Relaxed structures: TaW2MoS8

In TaW2MoS8, every Ta atom was replaced by V or Nb. Each began in the structure of TaW2MoS8, and the atoms and the lattice relaxed within its symmetry.

VW2MoS8 (P3m1), held on the lattice of TaW2MoS8, spin-polarized, relaxed in PBE+D3(BJ) (GPAW):
{"group": "P3m1", "cell": {"a": 3.19, "c": 24.086}, "sites": [["Mo", "1a", 0, 0, 0.3725], ["S", "1a", 0, 0, 0.0641], ["S", "1a", 0, 0, 0.1868], ["S", "1a", 0, 0, 0.5598], ["S", "1a", 0, 0, 0.6896], ["S", "1b", "1/3", "2/3", 0.308], ["S", "1b", "1/3", "2/3", 0.4369], ["S", "1b", "1/3", "2/3", 0.8126], ["S", "1b", "1/3", "2/3", 0.9423], ["V", "1b", "1/3", "2/3", 0.1254], ["W", "1a", 0, 0, 0.8774], ["W", "1b", "1/3", "2/3", 0.6247]]}
